Relaxed structures: Hf2TiSiO8

In Hf2TiSiO8, every Hf atom was replaced by Zr or Sn. Each began in the structure of Hf2TiSiO8, and the atoms and the lattice relaxed within its symmetry.

Zr2TiSiO8 (I-4m2), relaxed in PBEsol (Quantum ESPRESSO) (doubtful):
{"group": "I-4m2", "cell": {"a": 6.706, "c": 6.165}, "sites": [["O", "8i", 0, 0.1833, 0.3236], ["O", "8i", 0, 0.3076, 0.9505], ["Si", "2b", 0, 0, 0.5], ["Ti", "2d", 0, 0.5, 0.75], ["Zr", "2a", 0, 0, 0], ["Zr", "2c", 0, 0.5, 0.25]]}
